Relaxed structures: Hf2PdCu2

Films of Hf2PdCu2 with (100) faces were cut to different thicknesses. Each has the bulk's composition, and bare surfaces. Indices refer to the conventional cell of the ordered crystal (P4/mbm). The in-plane lattice was held at the bulk's, and all atoms relaxed.

Hf2PdCu2 (P4/mbm), relaxed in r2SCAN+D3(BJ)-ATM:
{"group": "P4/mbm", "cell": {"a": 6.847, "c": 3.426}, "sites": [["Cu", "4h", 0.1244, 0.3756, 0.5], ["Hf", "4g", 0.1749, 0.6749, 0], ["Pd", "2b", 0, 0, 0.5]]}

The (100) surface of Hf2PdCu2 (P4/mbm), 3.4 Å film, relaxed in r2SCAN:
5
Lattice="6.8661 0 0 0 3.4416 0 0 0 15.3817" pbc="T T F"
Cu 2.664 1.721 6.516
Hf 4.904 0 7.064
Pd 0 1.721 7.691
Hf 1.962 0 8.318
Cu 4.202 1.721 8.866

The (100) surface of Hf2PdCu2 (P4/mbm), 3.4 Å film, relaxed in PBEsol:
5
Lattice="6.807 0 0 0 3.4401 0 0 0 15.3817" pbc="T T F"
Cu 2.628 1.72 6.545
Hf 4.857 0 7.043
Pd 0 1.72 7.691
Hf 1.95 0 8.339
Cu 4.179 1.72 8.837

The (100) surface of Hf2PdCu2 (P4/mbm), 3.4 Å film, relaxed in r2SCAN+D3(BJ)-ATM:
5
Lattice="6.8473 0 0 0 3.4265 0 0 0 15.3817" pbc="T T F"
Cu 2.648 1.713 6.515
Hf 4.888 0 7.054
Pd 0 1.713 7.691
Hf 1.959 0 8.327
Cu 4.2 1.713 8.867

The (100) surface of Hf2PdCu2 (P4/mbm), 6.8 Å film, relaxed in r2SCAN:
10
Lattice="6.8661 0 0 0 3.4416 0 0 0 18.7852" pbc="T T F"
Cu 2.505 1.721 6.717
Hf 4.933 0 6.752
Pd 6.781 1.721 7.786
Cu 4.214 1.721 8.506
Hf 2.165 0 8.769
Hf 5.598 0 10.016
Cu 0.78 1.721 10.279
Pd 3.348 1.721 10.999
Hf 1.5 0 12.033
Cu 5.938 1.721 12.068

The (100) surface of Hf2PdCu2 (P4/mbm), 6.8 Å film, relaxed in PBEsol:
10
Lattice="6.807 0 0 0 3.4401 0 0 0 18.7852" pbc="T T F"
Cu 2.473 1.72 6.736
Hf 4.903 0 6.777
Pd 6.73 1.72 7.811
Cu 4.176 1.72 8.505
Hf 2.139 0 8.765
Hf 5.542 0 10.02
Cu 0.773 1.72 10.28
Pd 3.326 1.72 10.974
Hf 1.5 0 12.008
Cu 5.876 1.72 12.049

The (100) surface of Hf2PdCu2 (P4/mbm), 6.8 Å film, relaxed in r2SCAN+D3(BJ)-ATM:
10
Lattice="6.8473 0 0 0 3.4265 0 0 0 18.7852" pbc="T T F"
Hf 4.92 0 6.747
Cu 2.494 1.713 6.719
Pd 6.767 1.713 7.788
Cu 4.203 1.713 8.505
Hf 2.159 0 8.772
Hf 5.582 0 10.013
Cu 0.779 1.713 10.28
Pd 3.343 1.713 10.998
Hf 1.496 0 12.038
Cu 5.917 1.713 12.067

The (100) surface of Hf2PdCu2 (P4/mbm), 10.2 Å film, relaxed in r2SCAN:
15
Lattice="6.8661 0 0 0 3.4416 0 0 0 22.1887" pbc="T T F"
Hf 4.886 0 6.745
Cu 2.469 1.721 6.718
Pd 6.77 1.721 7.784
Cu 4.194 1.721 8.51
Hf 2.187 0 8.786
Hf 5.636 0 9.923
Cu 0.881 1.721 10.261
Pd 3.433 1.721 11.094
Cu 5.986 1.721 11.928
Hf 1.23 0 12.265
Hf 4.679 0 13.402
Cu 2.672 1.721 13.679
Pd 0.096 1.721 14.405
Hf 1.98 0 15.443
Cu 4.398 1.721 15.471

The (100) surface of Hf2PdCu2 (P4/mbm), 10.2 Å film, relaxed in PBEsol:
15
Lattice="6.807 0 0 0 3.4401 0 0 0 22.1887" pbc="T T F"
Cu 2.442 1.72 6.748
Hf 4.85 0 6.778
Pd 6.712 1.72 7.814
Cu 4.153 1.72 8.528
Hf 2.157 0 8.793
Hf 5.574 0 9.939
Cu 0.872 1.72 10.266
Pd 3.403 1.72 11.094
Cu 5.935 1.72 11.923
Hf 1.233 0 12.25
Hf 4.65 0 13.395
Cu 2.654 1.72 13.661
Pd 0.095 1.72 14.374
Hf 1.957 0 15.411
Cu 4.365 1.72 15.441

The (100) surface of Hf2PdCu2 (P4/mbm), 10.2 Å film, relaxed in r2SCAN+D3(BJ)-ATM:
15
Lattice="6.8473 0 0 0 3.4265 0 0 0 22.1887" pbc="T T F"
Hf 4.868 0 6.745
Cu 2.46 1.713 6.724
Pd 6.753 1.713 7.79
Cu 4.183 1.713 8.515
Hf 2.181 0 8.793
Hf 5.619 0 9.926
Cu 0.878 1.713 10.263
Pd 3.424 1.713 11.094
Cu 5.97 1.713 11.925
Hf 1.228 0 12.263
Hf 4.666 0 13.396
Cu 2.664 1.713 13.674
Pd 0.094 1.713 14.399
Hf 1.98 0 15.443
Cu 4.387 1.713 15.465

The (100) surface of Hf2PdCu2 (P4/mbm), 13.6 Å film, relaxed in r2SCAN+D3(BJ)-ATM:
20
Lattice="6.8473 0 0 0 3.4265 0 0 0 25.5922" pbc="T T F"
Hf 4.881 0 6.724
Cu 2.479 1.713 6.721
Pd 6.77 1.713 7.765
Cu 4.201 1.713 8.513
Hf 2.201 0 8.795
Hf 5.633 0 9.914
Cu 0.88 1.713 10.245
Pd 3.424 1.713 11.099
Cu 5.992 1.713 11.926
Hf 1.198 0 12.282
Hf 4.622 0 13.31
Cu 2.568 1.713 13.666
Pd 0.001 1.713 14.493
Cu 4.304 1.713 15.347
Hf 2.209 0 15.678
Hf 5.624 0 16.797
Cu 0.778 1.713 17.079
Pd 3.346 1.713 17.827
Hf 1.458 0 18.868
Cu 5.903 1.713 18.871
